MoGeC2 (P3m1)

MoGeC2 was derived from MoSiC2 (P3m1; itself made from SiC by substitution) by replacing Si by Ge.

The DFT code relaxed the cell in PBEsol, with the DFT code's soft PAW datasets, plane waves to 420 eV, Gaussian smearing of 0.1 eV. A copy was also relaxed with the machine-learned potential PET-OMAD-S and r2SCAN.

Computing times, on virtual CPUs of a shared Intel Xeon (Granite Rapids) server
Method | k-points | One run
PBEsol | 15×15×4 | 2.9 min on 1 CPU
r2SCAN | 15×15×4 | 3 min on 1 CPU
PET-OMAD-S | n/a | under 1 s on 1 CPU
One run is the wall time to compute the 8-atom cell from scratch, at fixed geometry with those k-points, plus any analysis of its bands, orbitals and charges, which differs between methods.

The density of states is a broadened average over interpolated bands, and can be 20% or more from the value at the Fermi level itself. The formation energy's elemental references include diamond-cubic C.

The crystal is trigonal (P3m1). Its primitive cell in JSON:
{"lattice_angstrom": [[3.1873, 0.0, 0.0], [-1.5936, 2.7603, 0.0], [0.0, 0.0, 11.145]], "species": ["C", "C", "C", "C", "Ge", "Ge", "Mo", "Mo"], "fractional": [[0.0, 0.0, 0.7437], [0.6667, 0.3333, 0.2625], [0.3333, 0.6667, 0.5005], [0.3333, 0.6667, 0.0076], [0.6667, 0.3333, 0.4415], [0.3333, 0.6667, 0.6816], [0.0, 0.0, 0.9301], [0.3333, 0.6667, 0.1845]]}

Property | PBEsol | PET-OMAD-S | r2SCAN
Formation energy (eV/atom) | 0.521 | 0.531 | 0.457
Volume per atom (Å³) | 12.26 | 12.28 | 12.40
Bulk modulus (GPa) | n/a | 200 | n/a
Density of states at E_F (states/eV per atom) | 0.42 | n/a | 0.42
Highest phonon at Γ (cm⁻¹) | 709 | 705 | n/a

It has no band gap in PBEsol, and the states at the Fermi level are mainly Mo d.

At 0 K, PBEsol finds no imaginary vibration at the zone centre. In PBEsol it is unstable against its elements.